Relaxed structures: BaAuSi2P3

In BaAuSi2P3, a fraction x of the Ba atoms was replaced by Sr. Every composition used one cell of 14 atoms with 2 of these sites, and the atoms and the lattice relaxed.

BaAuSi2P3 (P21/m), relaxed in HSE06 (our DFT code):
{"group": "P2_1/m", "cell": {"a": 4.725, "b": 10.439, "c": 6.99, "beta": 107.22}, "sites": [["Au", "2e", 0.2471, 0.75, 0.6527], ["Ba", "2e", 0.1396, 0.25, 0.9659], ["P", "2e", 0.4931, 0.75, 0.3836], ["P", "4f", 0.1129, 0.5393, 0.7513], ["Si", "4f", 0.2939, 0.057, 0.5208]]}

BaAuSi2P3 (P21/m), relaxed in MS0 (VASP):
{"group": "P2_1/m", "cell": {"a": 4.743, "b": 10.427, "c": 7.012, "beta": 107.44}, "sites": [["Au", "2e", 0.2476, 0.75, 0.6529], ["Ba", "2e", 0.1405, 0.25, 0.9713], ["P", "2e", 0.4896, 0.75, 0.3863], ["P", "4f", 0.1145, 0.5396, 0.7475], ["Si", "4f", 0.2965, 0.0578, 0.5202]]}

BaAuSi2P3 (P21/m), relaxed in HISS (our DFT code):
{"group": "P2_1/m", "cell": {"a": 4.716, "b": 10.42, "c": 6.984, "beta": 107.22}, "sites": [["Au", "2e", 0.2481, 0.75, 0.6591], ["Ba", "2e", 0.1363, 0.25, 0.9634], ["P", "2e", 0.4946, 0.75, 0.389], ["P", "4f", 0.1135, 0.5385, 0.7494], ["Si", "4f", 0.294, 0.0571, 0.5198]]}

BaAuSi2P3 (P21/m), relaxed in optB88-vdW (CP2K):
{"group": "P2_1/m", "cell": {"a": 4.765, "b": 10.559, "c": 6.995, "beta": 107.83}, "sites": [["Au", "2e", 0.2527, 0.75, 0.6608], ["Ba", "2e", 0.1379, 0.25, 0.9673], ["P", "2e", 0.4928, 0.75, 0.3836], ["P", "4f", 0.1192, 0.5377, 0.7551], ["Si", "4f", 0.2955, 0.0573, 0.5199]]}

BaSrAu2Si4P6 (Pm), relaxed in PBEsol (our DFT code):
{"group": "Pm", "cell": {"a": 4.644, "b": 10.359, "c": 6.728, "beta": 108.27}, "sites": [["Au", "1a", 0.7502, 0, 0.3468], ["Au", "1b", 0.2297, 0.5, 0.6375], ["Ba", "1b", 0.8403, 0.5, 0.0243], ["P", "1a", 0.5201, 0, 0.633], ["P", "1b", 0.4878, 0.5, 0.3741], ["P", "2c", 0.126, 0.2889, 0.7698], ["P", "2c", 0.8822, 0.2082, 0.2341], ["Si", "2c", 0.297, 0.1924, 0.5251], ["Si", "2c", 0.7112, 0.3061, 0.4787], ["Sr", "1a", 0.1391, 0, 0.969]]}

BaSrAu2Si4P6 (Pm), relaxed in r2SCAN (our DFT code):
{"group": "Pm", "cell": {"a": 4.684, "b": 10.459, "c": 6.891, "beta": 107.51}, "sites": [["Au", "1a", 0.7396, 0, 0.3206], ["Au", "1b", 0.2485, 0.5, 0.6623], ["Ba", "1b", 0.8556, 0.5, 0.0353], ["P", "1a", 0.5121, 0, 0.6184], ["P", "1b", 0.4959, 0.5, 0.3894], ["P", "2c", 0.1213, 0.2868, 0.7599], ["P", "2c", 0.8849, 0.2107, 0.2443], ["Si", "2c", 0.2962, 0.1914, 0.5225], ["Si", "2c", 0.7098, 0.3067, 0.4821], ["Sr", "1a", 0.1239, 0, 0.9562]]}

BaSrAu2Si4P6 (Pm), relaxed in MS0 (VASP):
{"group": "Pm", "cell": {"a": 4.719, "b": 10.409, "c": 6.905, "beta": 107.7}, "sites": [["Au", "1a", 0.744, 0, 0.3292], ["Au", "1b", 0.2458, 0.5, 0.658], ["Ba", "1b", 0.8579, 0.5, 0.0308], ["P", "1a", 0.5153, 0, 0.6156], ["P", "1b", 0.4926, 0.5, 0.3905], ["P", "2c", 0.1208, 0.2865, 0.7548], ["P", "2c", 0.8859, 0.2109, 0.2486], ["Si", "2c", 0.2995, 0.1915, 0.5212], ["Si", "2c", 0.7075, 0.3072, 0.4823], ["Sr", "1a", 0.1172, 0, 0.9624]]}

BaSrAu2Si4P6 (Pm), relaxed in HISS (our DFT code):
{"group": "Pm", "cell": {"a": 4.688, "b": 10.402, "c": 6.884, "beta": 107.46}, "sites": [["Au", "1a", 0.7446, 0, 0.3196], ["Au", "1b", 0.2462, 0.5, 0.6653], ["Ba", "1b", 0.8617, 0.5, 0.0389], ["P", "1a", 0.5106, 0, 0.6123], ["P", "1b", 0.4974, 0.5, 0.3943], ["P", "2c", 0.1197, 0.2854, 0.7572], ["P", "2c", 0.8861, 0.2125, 0.2473], ["Si", "2c", 0.2963, 0.192, 0.5212], ["Si", "2c", 0.7094, 0.3064, 0.4834], ["Sr", "1a", 0.1162, 0, 0.9513]]}

BaSrAu2Si4P6 (Pm), relaxed in optB88-vdW (CP2K):
{"group": "Pm", "cell": {"a": 4.73, "b": 10.536, "c": 6.869, "beta": 108.06}, "sites": [["Au", "1a", 0.7352, 0, 0.3129], ["Au", "1b", 0.248, 0.5, 0.6655], ["Ba", "1b", 0.8604, 0.5, 0.0351], ["P", "1a", 0.5136, 0, 0.6197], ["P", "1b", 0.4962, 0.5, 0.3891], ["P", "2c", 0.1257, 0.2838, 0.7645], ["P", "2c", 0.8809, 0.2129, 0.2405], ["Si", "2c", 0.298, 0.1913, 0.5217], ["Si", "2c", 0.7083, 0.3062, 0.4838], ["Sr", "1a", 0.1209, 0, 0.9566]]}

SrAuSi2P3 (P21/m), relaxed in PBEsol (our DFT code):
{"group": "P2_1/m", "cell": {"a": 4.621, "b": 10.348, "c": 6.604, "beta": 108.57}, "sites": [["Au", "2e", 0.2468, 0.75, 0.6567], ["P", "2e", 0.485, 0.75, 0.3706], ["P", "4f", 0.1261, 0.5391, 0.7749], ["Si", "4f", 0.292, 0.0567, 0.5223], ["Sr", "2e", 0.1406, 0.25, 0.9671]]}

SrAuSi2P3 (P21/m), relaxed in r2SCAN (our DFT code):
{"group": "P2_1/m", "cell": {"a": 4.648, "b": 10.437, "c": 6.783, "beta": 107.66}, "sites": [["Au", "2e", 0.2588, 0.75, 0.6882], ["P", "2e", 0.4907, 0.75, 0.3883], ["P", "4f", 0.1216, 0.5359, 0.7641], ["Si", "4f", 0.2924, 0.0578, 0.5189], ["Sr", "2e", 0.1258, 0.25, 0.9525]]}

SrAuSi2P3 (P21/m), relaxed in HISS (our DFT code):
{"group": "P2_1/m", "cell": {"a": 4.661, "b": 10.377, "c": 6.778, "beta": 107.8}, "sites": [["Au", "2e", 0.2544, 0.75, 0.6905], ["P", "2e", 0.4919, 0.75, 0.3957], ["P", "4f", 0.1215, 0.5339, 0.7613], ["Si", "4f", 0.2926, 0.0572, 0.5172], ["Sr", "2e", 0.1194, 0.25, 0.9476]]}

SrAuSi2P3 (P21/m), relaxed in optB88-vdW (CP2K):
{"group": "P2_1/m", "cell": {"a": 4.7, "b": 10.502, "c": 6.741, "beta": 108.28}, "sites": [["Au", "2e", 0.2616, 0.75, 0.6966], ["P", "2e", 0.4898, 0.75, 0.3886], ["P", "4f", 0.1264, 0.5328, 0.7691], ["Si", "4f", 0.2941, 0.0576, 0.5173], ["Sr", "2e", 0.1223, 0.25, 0.9521]]}
